Relaxed structures: HfNb3C4

In HfNb3C4, every Nb atom was replaced by Ti, Zr or Ta. Each began in the structure of HfNb3C4, and the atoms and the lattice relaxed within its symmetry.

HfNb3C4 (Pm-3m), relaxed in r2SCAN (our DFT code):
{"group": "Pm-3m", "cell": {"a": 4.517}, "sites": [["C", "1b", 0.5, 0.5, 0.5], ["C", "3d", 0, 0, 0.5], ["Hf", "1a", 0, 0, 0], ["Nb", "3c", 0, 0.5, 0.5]]}

HfNb3C4 (Pm-3m), relaxed in rSCAN (VASP):
{"group": "Pm-3m", "cell": {"a": 4.527}, "sites": [["C", "1b", 0.5, 0.5, 0.5], ["C", "3d", 0, 0, 0.5], ["Hf", "1a", 0, 0, 0], ["Nb", "3c", 0, 0.5, 0.5]]}

HfNb3C4 (Pm-3m), relaxed in OFR2 (VASP):
{"group": "Pm-3m", "cell": {"a": 4.504}, "sites": [["C", "1b", 0.5, 0.5, 0.5], ["C", "3d", 0, 0, 0.5], ["Hf", "1a", 0, 0, 0], ["Nb", "3c", 0, 0.5, 0.5]]}

HfTi3C4 (Pm-3m), relaxed in r2SCAN (our DFT code):
{"group": "Pm-3m", "cell": {"a": 4.419}, "sites": [["C", "1b", 0.5, 0.5, 0.5], ["C", "3d", 0, 0, 0.5], ["Hf", "1a", 0, 0, 0], ["Ti", "3c", 0, 0.5, 0.5]]}

HfTi3C4 (Pm-3m), relaxed in LDA (Quantum ESPRESSO):
{"group": "Pm-3m", "cell": {"a": 4.35}, "sites": [["C", "1b", 0.5, 0.5, 0.5], ["C", "3d", 0, 0, 0.5], ["Hf", "1a", 0, 0, 0], ["Ti", "3c", 0, 0.5, 0.5]]}

HfTi3C4 (Pm-3m), relaxed in rSCAN (VASP):
{"group": "Pm-3m", "cell": {"a": 4.413}, "sites": [["C", "1b", 0.5, 0.5, 0.5], ["C", "3d", 0, 0, 0.5], ["Hf", "1a", 0, 0, 0], ["Ti", "3c", 0, 0.5, 0.5]]}

HfTi3C4 (Pm-3m), relaxed in OFR2 (VASP):
{"group": "Pm-3m", "cell": {"a": 4.41}, "sites": [["C", "1b", 0.5, 0.5, 0.5], ["C", "3d", 0, 0, 0.5], ["Hf", "1a", 0, 0, 0], ["Ti", "3c", 0, 0.5, 0.5]]}

HfZr3C4 (Pm-3m), relaxed in LDA (Quantum ESPRESSO):
{"group": "Pm-3m", "cell": {"a": 4.623}, "sites": [["C", "1b", 0.5, 0.5, 0.5], ["C", "3d", 0, 0, 0.5], ["Hf", "1a", 0, 0, 0], ["Zr", "3c", 0, 0.5, 0.5]]}

HfZr3C4 (Pm-3m), relaxed in rSCAN (VASP):
{"group": "Pm-3m", "cell": {"a": 4.685}, "sites": [["C", "1b", 0.5, 0.5, 0.5], ["C", "3d", 0, 0, 0.5], ["Hf", "1a", 0, 0, 0], ["Zr", "3c", 0, 0.5, 0.5]]}

HfZr3C4 (Pm-3m), relaxed in OFR2 (VASP):
{"group": "Pm-3m", "cell": {"a": 4.675}, "sites": [["C", "1b", 0.5, 0.5, 0.5], ["C", "3d", 0, 0, 0.5], ["Hf", "1a", 0, 0, 0], ["Zr", "3c", 0, 0.5, 0.5]]}

HfTa3C4 (Pm-3m), relaxed in LDA (Quantum ESPRESSO):
{"group": "Pm-3m", "cell": {"a": 4.439}, "sites": [["C", "1b", 0.5, 0.5, 0.5], ["C", "3d", 0, 0, 0.5], ["Hf", "1a", 0, 0, 0], ["Ta", "3c", 0, 0.5, 0.5]]}

HfTa3C4 (Pm-3m), relaxed in rSCAN (VASP):
{"group": "Pm-3m", "cell": {"a": 4.496}, "sites": [["C", "1b", 0.5, 0.5, 0.5], ["C", "3d", 0, 0, 0.5], ["Hf", "1a", 0, 0, 0], ["Ta", "3c", 0, 0.5, 0.5]]}

HfTa3C4 (Pm-3m), relaxed in OFR2 (VASP):
{"group": "Pm-3m", "cell": {"a": 4.494}, "sites": [["C", "1b", 0.5, 0.5, 0.5], ["C", "3d", 0, 0, 0.5], ["Hf", "1a", 0, 0, 0], ["Ta", "3c", 0, 0.5, 0.5]]}

HfZr3C4 (Pm-3m), held on the lattice of HfNb3C4, relaxed in r2SCAN (our DFT code):
{"group": "Pm-3m", "cell": {"a": 4.517}, "sites": [["C", "1b", 0.5, 0.5, 0.5], ["C", "3d", 0, 0, 0.5], ["Hf", "1a", 0, 0, 0], ["Zr", "3c", 0, 0.5, 0.5]]}

HfZr3C4 (Pm-3m), held on the lattice of HfNb3C4, relaxed in PBEsol (our DFT code):
{"group": "Pm-3m", "cell": {"a": 4.485}, "sites": [["C", "1b", 0.5, 0.5, 0.5], ["C", "3d", 0, 0, 0.5], ["Hf", "1a", 0, 0, 0], ["Zr", "3c", 0, 0.5, 0.5]]}

HfZr3C4 (Pm-3m), held on the lattice of HfNb3C4, relaxed in LDA (Quantum ESPRESSO):
{"group": "Pm-3m", "cell": {"a": 4.457}, "sites": [["C", "1b", 0.5, 0.5, 0.5], ["C", "3d", 0, 0, 0.5], ["Hf", "1a", 0, 0, 0], ["Zr", "3c", 0, 0.5, 0.5]]}

HfZr3C4 (Pm-3m), held on the lattice of HfNb3C4, relaxed in rSCAN (VASP):
{"group": "Pm-3m", "cell": {"a": 4.527}, "sites": [["C", "1b", 0.5, 0.5, 0.5], ["C", "3d", 0, 0, 0.5], ["Hf", "1a", 0, 0, 0], ["Zr", "3c", 0, 0.5, 0.5]]}

HfZr3C4 (Pm-3m), held on the lattice of HfNb3C4, relaxed in OFR2 (VASP):
{"group": "Pm-3m", "cell": {"a": 4.503}, "sites": [["C", "1b", 0.5, 0.5, 0.5], ["C", "3d", 0, 0, 0.5], ["Hf", "1a", 0, 0, 0], ["Zr", "3c", 0, 0.5, 0.5]]}
